Crystal record: CdCuS2 (R3m)

This crystal was modelled from CdMnTe2 (R3m) by replacing Te by S, then replacing Mn by Cu.

Method
We optimised the atoms and lattice with plane-wave PBE in Quantum ESPRESSO, keeping the symmetry. For comparison we relaxed it with the machine-learned potential PET-OMat-S.

Computing times, on virtual CPUs of a shared server
Method | k-points | One run
PBE (Quantum ESPRESSO) | 11×11×11 | 1.7 min on 4 CPUs
r2SCAN (VASP) | 11×11×11 | not given
PET-OMat-S | n/a | under 1 s on 1 CPU
One run is the wall time to compute the 4-atom cell from scratch, at fixed geometry with those k-points, plus any analysis of its bands, orbitals and charges, which differs between methods.

The density of states is a broadened average over interpolated bands, and can be 20% or more from the value at the Fermi level itself. The formation energy's elemental references include the S8 molecule. The Fermi velocity is from interpolated bands, which at times puts it 10 to 20% too low.

Properties
Property | PBE | PET-OMat-S
Formation energy (eV/atom) | −0.326 | −0.324
Volume per atom (Å³) | 21.55 | 21.51
Bulk modulus (GPa) | n/a | 62
Density of states at E_F (states/eV per atom) | 0.60 | n/a
Highest phonon at Γ (cm⁻¹) | n/a | 297
Mean Fermi velocity (10⁵ m/s) | 3.6 | n/a

It has no band gap in PBE, and the states at the Fermi level are mainly S p and Cu d.

Stability
At 0 K, local-orbital PBE in the program SIESTA finds no imaginary vibration at the zone centre.

Structure
The crystal is trigonal (R3m). Its primitive cell in POSCAR format:
CdCuS2
1.0
-1.9514 -3.3799 0
-1.9514 3.3799 0
1.9514 1.1266 -6.5357
Cu Cd S
1 1 2
Direct
0.9952 0.4976 0.4928
0.0088 0.0044 0.0133
0.267 0.1335 0.4004
0.229 0.6145 0.8435